Relaxed structures: Ba2PbO4

In Ba2PbO4, a fraction x of the Pb atoms was replaced by Sn. Every composition used one cell of 14 atoms with 2 of these sites, and the atoms and the lattice relaxed.

Ba2PbO4 (I4/mmm), relaxed in r2SCAN (VASP):
{"group": "I4/mmm", "cell": {"a": 4.333, "c": 13.272}, "sites": [["Ba", "4e", 0, 0, 0.3555], ["O", "4c", 0, 0.5, 0], ["O", "4e", 0, 0, 0.1629], ["Pb", "2a", 0, 0, 0]]}

Ba2PbO4 (started in I4/mmm), relaxed in r2SCAN+D3(BJ) (VASP):
{"group": "Fmmm", "cell": {"a": 6.102, "b": 6.103, "c": 13.243}, "sites": [["Ba", "8i", 0, 0, 0.3553], ["O", "8e", 0.25, 0.25, 0], ["O", "8i", 0, 0, 0.1631], ["Pb", "4a", 0, 0, 0]]}

Ba2PbO4 (I4/mmm), relaxed in LDA (SIESTA):
{"group": "I4/mmm", "cell": {"a": 4.299, "c": 13.113}, "sites": [["Ba", "4e", 0, 0, 0.3563], ["O", "4c", 0, 0.5, 0], ["O", "4e", 0, 0, 0.1651], ["Pb", "2a", 0, 0, 0]]}

Ba4SnPbO8 (Cmmm), relaxed in PBE (VASP):
{"group": "Cmmm", "cell": {"a": 6.085, "b": 13.3, "c": 6.084}, "sites": [["Ba", "4i", 0, 0.3538, 0], ["Ba", "4j", 0, 0.1439, 0.5], ["O", "4i", 0, 0.1581, 0], ["O", "4j", 0, 0.3369, 0.5], ["O", "8o", 0.2435, 0, 0.2437], ["Pb", "2c", 0, 0.5, 0.5], ["Sn", "2a", 0, 0, 0]]}

Ba4SnPbO8 (Cmmm), relaxed in r2SCAN+D3(BJ) (VASP):
{"group": "Cmmm", "cell": {"a": 5.986, "b": 13.247, "c": 5.986}, "sites": [["Ba", "4i", 0, 0.3533, 0], ["Ba", "4j", 0, 0.1444, 0.5], ["O", "4i", 0, 0.157, 0], ["O", "4j", 0, 0.338, 0.5], ["O", "8o", 0.2436, 0, 0.2436], ["Pb", "2c", 0, 0.5, 0.5], ["Sn", "2a", 0, 0, 0]]}

Ba4SnPbO8 (Cmmm), relaxed in LDA (SIESTA):
{"group": "Cmmm", "cell": {"a": 5.964, "b": 13.105, "c": 5.963}, "sites": [["Ba", "4i", 0, 0.3543, 0], ["Ba", "4j", 0, 0.1435, 0.5], ["O", "4i", 0, 0.1589, 0], ["O", "4j", 0, 0.3357, 0.5], ["O", "8o", 0.2439, 0, 0.2436], ["Pb", "2c", 0, 0.5, 0.5], ["Sn", "2a", 0, 0, 0]]}

Ba2SnO4 (I4/mmm), relaxed in PBE (VASP):
{"group": "I4/mmm", "cell": {"a": 4.215, "c": 13.33}, "sites": [["Ba", "4e", 0, 0, 0.3542], ["O", "4c", 0, 0.5, 0], ["O", "4e", 0, 0, 0.1569], ["Sn", "2a", 0, 0, 0]]}
